Relaxed structures: Sc2MnCuGa4

In Sc2MnCuGa4, every Ga atom was replaced by Al, Ge, In or Sn. Each began in the structure of Sc2MnCuGa4, and the atoms and the lattice relaxed within its symmetry.

Sc2MnCuGa4 (Amm2), spin-polarized, relaxed in PBEsol (VASP):
{"group": "Amm2", "cell": {"a": 6.368, "b": 4.077, "c": 9.722}, "sites": [["Cu", "2b", 0.5, 0, 0.8687], ["Ga", "4c", 0.2024, 0, 0.7045], ["Ga", "4c", 0.3013, 0, 0.4419], ["Mn", "2a", 0, 0, 0.2801], ["Sc", "2a", 0, 0, 0.9988], ["Sc", "2b", 0.5, 0, 0.1547]]}

Sc2MnCuSn4 (Amm2), held on the lattice of Sc2MnCuGa4, relaxed in PBEsol (VASP):
{"group": "Amm2", "cell": {"a": 6.368, "b": 4.077, "c": 9.722}, "sites": [["Cu", "2b", 0.5, 0, 0.8835], ["Mn", "2a", 0, 0, 0.2656], ["Sc", "2a", 0, 0, 0.005], ["Sc", "2b", 0.5, 0, 0.1497], ["Sn", "4c", 0.2112, 0, 0.7094], ["Sn", "4c", 0.285, 0, 0.4362]]}
